Sc4Ni3PtCu4Sn4 (P-43m)

Sc4Ni3PtCu4Sn4 was modelled from ScCoCuSn (F-43m) by replacing Co by Pt, then replacing 75% of the Pt by Ni in an ordered pattern.

VASP relaxed the cell in r2SCAN, with PBE PAW potentials (Sc_sv, Ni, Cu, Sn_d, Pt), a 500 eV cutoff, Gaussian smearing of 0.1 eV. A copy was also relaxed with PBEsol (VASP).

Computing times, on virtual CPUs of a shared Intel Xeon server
Method | k-points | One run
r2SCAN (VASP) | 5×5×5 | 2.8 min on 6 CPUs
PBEsol (VASP) | 5×5×5 | 2.5 min on 2 CPUs
One run is the wall time to compute the 16-atom cell from scratch, at fixed geometry with those k-points, plus any analysis of its bands, orbitals and charges, which differs between methods.

In a related crystal, the refractive index at 589 nm still moved on a denser k-mesh. The properties listed below are for a state with no moment on Ni. Optical values are for the mean permittivity over polarisations, from direct transitions, broadened by 0.1 eV or more, and lack excitons, local fields and phonons. They have a k-mesh of their own (8×8×8), which can leave them a few per cent off. Free electrons have Gaussian fillings of 0.2 eV here, and an assumed damping of 0.1 eV. In tests on known metals, the reflectance of orange or red light was typically 5 points off, but up to 30 in coloured ones such as copper and gold. In tests on known crystals, the index and extinction at 193 nm were typically 0.1 off, and at times 0.6. The density of states is a broadened average over interpolated bands, and can be 20% or more from the value at the Fermi level itself.

data_Sc4Ni3PtCu4Sn4
_symmetry_space_group_name_H-M 'P-43m'
_symmetry_Int_Tables_number 215
_cell_length_a 6.341
_cell_length_b 6.341
_cell_length_c 6.341
_cell_angle_alpha 90
_cell_angle_beta 90
_cell_angle_gamma 90
loop_
_atom_site_label
_atom_site_fract_x
_atom_site_fract_y
_atom_site_fract_z
Sc1 0.2526 0.2526 0.7474
Ni1 0 0.5 0.5
Pt1 0 0 0
Cu1 0 0 0.5
Cu2 0.5 0.5 0.5
Sn1 0.2557 0.2557 0.2557

Formation energy (eV/atom): r2SCAN gives −0.522, PBEsol gives −0.552
Volume per atom (Å³): r2SCAN gives 15.93, PBEsol gives 15.61
Reflectance at 589 nm (%): r2SCAN gives 52.4, PBEsol gives 50.3
Refractive index at 589 nm: r2SCAN gives 2.87, PBEsol gives 2.97
Extinction coefficient at 193 nm: r2SCAN gives 2.36, PBEsol gives 2.45
Density of states within 0.4 eV of E_F (states/eV per atom): r2SCAN gives 0.37, PBEsol gives 0.40

It has no band gap in r2SCAN.

Its r2SCAN energy of mixing from ScPtCuSn and ScNiCuSn in the F-43m structure is +3 meV/atom.